Relaxed structures: YGaO3

Films of YGaO3 with (001) faces were cut to different thicknesses. Each has the bulk's composition, and bare surfaces. Indices refer to the conventional cell of the ordered crystal (C2/m). The in-plane lattice was held at the bulk's, and all atoms relaxed.

The (001) surface of YGaO3 (C2/m), 6.0 Å film, relaxed in PBEsol:
10
Lattice="3.3549 0 0 -1.6774 6.624 0 0 0 18.0812" pbc="T T F"
O 0 2.192 6.647
O 0 6.143 7.001
Ga 0 0.511 7.233
Y 0 3.966 7.673
O 1.677 3.952 8.943
O 0 0.637 9.139
Y 1.677 0.623 10.408
Ga 1.677 4.078 10.849
O 0 5.07 11.081
O 1.677 2.397 11.435

The (001) surface of YGaO3 (C2/m), 12.0 Å film, relaxed in PBEsol:
20
Lattice="3.3549 0 0 -1.6774 6.624 0 0 0 24.1056" pbc="T T F"
O 0 1.857 6.66
O 0 5.828 7.25
Ga 0 0.243 7.455
Y 0 3.585 7.729
O 1.677 3.385 9.023
O 0 0.694 9.297
Y 1.677 0.88 10.643
Ga 1.677 4.332 10.631
O 0 5.194 10.606
O 1.677 2.934 11.845
O 0 0.637 12.261
Y 0 2.691 13.462
O 0 5.002 13.499
Ga 1.677 5.863 13.475
O 1.677 2.878 14.809
O 0 0.186 15.082
Y 0 6.611 16.376
Ga 1.677 3.329 16.65
O 0 4.368 16.856
O 1.677 1.715 17.446

The (001) surface of YGaO3 (C2/m), 18.1 Å film, relaxed in PBEsol:
30
Lattice="3.3549 0 0 -1.6774 6.624 0 0 0 30.13" pbc="T T F"
O 0 1.27 6.822
O 0 5.206 7.41
Ga 1.677 6.26 7.591
Y 0 2.961 7.949
O 1.677 2.758 9.267
O 0 0.143 9.411
Y 1.677 0.396 10.748
O 0 4.679 10.714
Ga 1.677 3.836 10.815
O 1.677 2.459 12.066
O 0 0.169 12.326
Y 0 2.174 13.604
O 0 4.567 13.619
Ga 1.677 5.492 13.665
O 0 0.127 15.057
O 1.677 2.427 15.073
Y 1.677 0.38 16.526
Ga 1.677 3.687 16.465
O 0 4.611 16.511
O 1.677 2.386 17.804
O 0 0.096 18.064
Ga 1.677 5.342 19.315
Y 0 2.159 19.382
O 0 4.499 19.416
O 1.677 2.411 20.719
O 1.677 6.42 20.863
Y 0 6.217 22.181
Ga 1.677 2.918 22.539
O 0 3.973 22.72
O 1.677 1.285 23.308
